Relaxed structures: PbFe2SnO6

In PbFe2SnO6, every Pb atom was replaced by Sr or Ba. Each began in the structure of PbFe2SnO6, and the atoms and the lattice relaxed within its symmetry.

PbFe2SnO6 (P4/mmm), spin-polarized, unstable to distortion according to a learned potential, relaxed in PBE (VASP):
{"group": "P4/mmm", "cell": {"a": 3.86, "c": 7.716}, "sites": [["Fe", "2h", 0.5, 0.5, 0.2475], ["O", "1c", 0.5, 0.5, 0], ["O", "1d", 0.5, 0.5, 0.5], ["O", "4i", 0, 0.5, 0.2409], ["Pb", "1b", 0, 0, 0.5], ["Sn", "1a", 0, 0, 0]]}

BaFe2SnO6 (P4/mmm), held on the lattice of PbFe2SnO6, spin-polarized, relaxed in PBE (VASP):
{"group": "P4/mmm", "cell": {"a": 3.86, "c": 7.716}, "sites": [["Ba", "1b", 0, 0, 0.5], ["Fe", "2h", 0.5, 0.5, 0.2441], ["O", "1c", 0.5, 0.5, 0], ["O", "1d", 0.5, 0.5, 0.5], ["O", "4i", 0, 0.5, 0.2331], ["Sn", "1a", 0, 0, 0]]}
